Relaxed structures: Ga3P2As

In Ga3P2As, every Ga atom was replaced by Al or In. Each began in the structure of Ga3P2As, and the atoms and the lattice relaxed within its symmetry.

Al3P2As (P3m1), held on the lattice of Ga3P2As, relaxed in r2SCAN:
{"group": "P3m1", "cell": {"a": 3.905, "c": 9.566}, "sites": [["Al", "1a", 0, 0, 0.9938], ["Al", "1b", "1/3", "2/3", 0.3395], ["Al", "1c", "2/3", "1/3", 0.6666], ["As", "1b", "1/3", "2/3", 0.0841], ["P", "1a", 0, 0, 0.7467], ["P", "1c", "2/3", "1/3", 0.4193]]}
